Relaxed structures: Ti3GaN2

In Ti3GaN2, one N atom in 16 was replaced by C or O. All runs used one cell of 48 atoms, in which the atoms and the lattice relaxed.

C substituting for N in Ti3GaN2 (P63/mmc), 1 in 16, relaxed in r2SCAN:
{"group": "P3m1", "cell": {"a": 6.014, "c": 18.079}, "sites": [["C", "1a", 0, 0, 0.5699], ["Ga", "1b", "1/3", "2/3", 0.25], ["Ga", "1b", "1/3", "2/3", 0.7506], ["Ga", "3d", 0.3329, 0.1664, 0.2499], ["Ga", "3d", 0.3349, 0.1674, 0.7501], ["N", "1a", 0, 0, 0.9313], ["N", "1c", "2/3", "1/3", 0.0688], ["N", "1c", "2/3", "1/3", 0.4303], ["N", "3d", 0.0002, 0.5001, 0.9314], ["N", "3d", 0.0007, 0.5003, 0.569], ["N", "3d", 0.1667, 0.3334, 0.0688], ["N", "3d", 0.1672, 0.3345, 0.4305], ["Ti", "1a", 0, 0, 0.1306], ["Ti", "1a", 0, 0, 0.3696], ["Ti", "1b", "1/3", "2/3", 0.0001], ["Ti", "1b", "1/3", "2/3", 0.4995], ["Ti", "1c", "2/3", "1/3", 0.6299], ["Ti", "1c", "2/3", "1/3", 0.8699], ["Ti", "3d", 0.1666, 0.3332, 0.8694], ["Ti", "3d", 0.1677, 0.3353, 0.6306], ["Ti", "3d", 0.3319, 0.166, 0.5], ["Ti", "3d", 0.3332, 0.1666, 0.0001], ["Ti", "3d", 0.5, 0.0001, 0.1308], ["Ti", "3d", 0.5001, 0.0003, 0.3692]]}

C substituting for N in Ti3GaN2 (P63/mmc), 1 in 16, relaxed in PBEsol:
{"group": "P3m1", "cell": {"a": 5.982, "c": 17.946}, "sites": [["C", "1a", 0, 0, 0.5698], ["Ga", "1b", "1/3", "2/3", 0.25], ["Ga", "1b", "1/3", "2/3", 0.7506], ["Ga", "3d", 0.3328, 0.1664, 0.2499], ["Ga", "3d", 0.3346, 0.1673, 0.7501], ["N", "1a", 0, 0, 0.9312], ["N", "1c", "2/3", "1/3", 0.069], ["N", "1c", "2/3", "1/3", 0.4302], ["N", "3d", 0.0001, 0.5001, 0.9312], ["N", "3d", 0.0006, 0.5003, 0.569], ["N", "3d", 0.1667, 0.3334, 0.069], ["N", "3d", 0.1671, 0.3343, 0.4304], ["Ti", "1a", 0, 0, 0.1299], ["Ti", "1a", 0, 0, 0.3703], ["Ti", "1b", "1/3", "2/3", 0.0001], ["Ti", "1b", "1/3", "2/3", 0.4998], ["Ti", "1c", "2/3", "1/3", 0.6292], ["Ti", "1c", "2/3", "1/3", 0.8705], ["Ti", "3d", 0.1666, 0.3332, 0.8702], ["Ti", "3d", 0.1678, 0.3355, 0.6301], ["Ti", "3d", 0.3327, 0.1664, 0.4997], ["Ti", "3d", 0.3333, 0.1666, 0.0001], ["Ti", "3d", 0.5, 0, 0.1301], ["Ti", "3d", 0.5, 0.0001, 0.3699]]}

C substituting for N in Ti3GaN2 (P63/mmc), 1 in 16, relaxed in HSE06:
{"group": "P3m1", "cell": {"a": 5.976, "c": 18.07}, "sites": [["C", "1a", 0, 0, 0.5697], ["Ga", "1b", "1/3", "2/3", 0.25], ["Ga", "1b", "1/3", "2/3", 0.7505], ["Ga", "3d", 0.3329, 0.1665, 0.25], ["Ga", "3d", 0.3347, 0.1673, 0.7501], ["N", "1a", 0, 0, 0.9315], ["N", "1c", "2/3", "1/3", 0.0686], ["N", "1c", "2/3", "1/3", 0.4302], ["N", "3d", 0.0002, 0.5001, 0.9316], ["N", "3d", 0.0007, 0.5004, 0.569], ["N", "3d", 0.1667, 0.3334, 0.0686], ["N", "3d", 0.1672, 0.3344, 0.4306], ["Ti", "1a", 0, 0, 0.1303], ["Ti", "1a", 0, 0, 0.3702], ["Ti", "1b", "1/3", "2/3", 0.0001], ["Ti", "1b", "1/3", "2/3", 0.499], ["Ti", "1c", "2/3", "1/3", 0.6294], ["Ti", "1c", "2/3", "1/3", 0.8702], ["Ti", "3d", 0.1666, 0.3331, 0.8698], ["Ti", "3d", 0.1676, 0.3352, 0.63], ["Ti", "3d", 0.3316, 0.1658, 0.5001], ["Ti", "3d", 0.3332, 0.1666, 0.0001], ["Ti", "3d", 0.5, 0.0001, 0.1304], ["Ti", "3d", 0.5001, 0.0003, 0.3698]]}

O substituting for N in Ti3GaN2 (P63/mmc), 1 in 16, relaxed in r2SCAN:
{"group": "P3m1", "cell": {"a": 5.981, "c": 18.197}, "sites": [["Ga", "1b", "1/3", "2/3", 0.2493], ["Ga", "1b", "1/3", "2/3", 0.7513], ["Ga", "3d", 0.3326, 0.1663, 0.2496], ["Ga", "3d", 0.3333, 0.1667, 0.7506], ["N", "1a", 0, 0, 0.9318], ["N", "1c", "2/3", "1/3", 0.0686], ["N", "1c", "2/3", "1/3", 0.431], ["N", "3d", 0.1664, 0.3327, 0.432], ["N", "3d", 0.1667, 0.3334, 0.0686], ["N", "3d", 0.5, 0, 0.9317], ["N", "3d", 0.5007, 0.0014, 0.5677], ["O", "1a", 0, 0, 0.566], ["Ti", "1a", 0, 0, 0.1307], ["Ti", "1a", 0, 0, 0.3687], ["Ti", "1b", "1/3", "2/3", 0], ["Ti", "1b", "1/3", "2/3", 0.5014], ["Ti", "1c", "2/3", "1/3", 0.631], ["Ti", "1c", "2/3", "1/3", 0.8698], ["Ti", "3d", 0.001, 0.5005, 0.3683], ["Ti", "3d", 0.1667, 0.3333, 0.8696], ["Ti", "3d", 0.1699, 0.3399, 0.6334], ["Ti", "3d", 0.3334, 0.1667, 0.0002], ["Ti", "3d", 0.3418, 0.1709, 0.4976], ["Ti", "3d", 0.5001, 0.0001, 0.1307]]}

O substituting for N in Ti3GaN2 (P63/mmc), 1 in 16, relaxed in PBEsol:
{"group": "P3m1", "cell": {"a": 5.951, "c": 18.052}, "sites": [["Ga", "1b", "1/3", "2/3", 0.2493], ["Ga", "1b", "1/3", "2/3", 0.751], ["Ga", "3d", 0.3328, 0.1664, 0.2496], ["Ga", "3d", 0.333, 0.1665, 0.7506], ["N", "1a", 0, 0, 0.9315], ["N", "1c", "2/3", "1/3", 0.0688], ["N", "1c", "2/3", "1/3", 0.4309], ["N", "3d", 0.1663, 0.3327, 0.4317], ["N", "3d", 0.1667, 0.3334, 0.0688], ["N", "3d", 0.5, 0, 0.9314], ["N", "3d", 0.5006, 0.0012, 0.5682], ["O", "1a", 0, 0, 0.5667], ["Ti", "1a", 0, 0, 0.13], ["Ti", "1a", 0, 0, 0.3694], ["Ti", "1b", "1/3", "2/3", 0], ["Ti", "1b", "1/3", "2/3", 0.501], ["Ti", "1c", "2/3", "1/3", 0.6306], ["Ti", "1c", "2/3", "1/3", 0.8703], ["Ti", "3d", 0.001, 0.5005, 0.369], ["Ti", "3d", 0.1667, 0.3334, 0.8702], ["Ti", "3d", 0.1693, 0.3386, 0.6324], ["Ti", "3d", 0.3334, 0.1667, 0.0001], ["Ti", "3d", 0.3411, 0.1705, 0.498], ["Ti", "3d", 0.5001, 0.0001, 0.13]]}

O substituting for N in Ti3GaN2 (P63/mmc), 1 in 16, relaxed in HSE06:
{"group": "P3m1", "cell": {"a": 5.939, "c": 18.207}, "sites": [["Ga", "1b", "1/3", "2/3", 0.2493], ["Ga", "1b", "1/3", "2/3", 0.7516], ["Ga", "3d", 0.3328, 0.1664, 0.2496], ["Ga", "3d", 0.3336, 0.1668, 0.7507], ["N", "1a", 0, 0, 0.9321], ["N", "1c", "2/3", "1/3", 0.0683], ["N", "1c", "2/3", "1/3", 0.4311], ["N", "3d", 0.0001, 0.5, 0.9321], ["N", "3d", 0.1664, 0.3329, 0.4323], ["N", "3d", 0.1666, 0.3331, 0.0684], ["N", "3d", 0.5008, 0.0016, 0.5672], ["O", "1a", 0, 0, 0.5652], ["Ti", "1a", 0, 0, 0.1305], ["Ti", "1a", 0, 0, 0.369], ["Ti", "1b", "1/3", "2/3", 0.502], ["Ti", "1b", "1/3", "2/3", 0.9996], ["Ti", "1c", "2/3", "1/3", 0.6303], ["Ti", "1c", "2/3", "1/3", 0.8704], ["Ti", "3d", 0.0006, 0.5003, 0.3687], ["Ti", "3d", 0.1667, 0.3333, 0.8701], ["Ti", "3d", 0.1707, 0.3414, 0.6333], ["Ti", "3d", 0.3337, 0.1669, 0.0004], ["Ti", "3d", 0.3422, 0.1711, 0.4971], ["Ti", "3d", 0.5, 0, 0.1303]]}
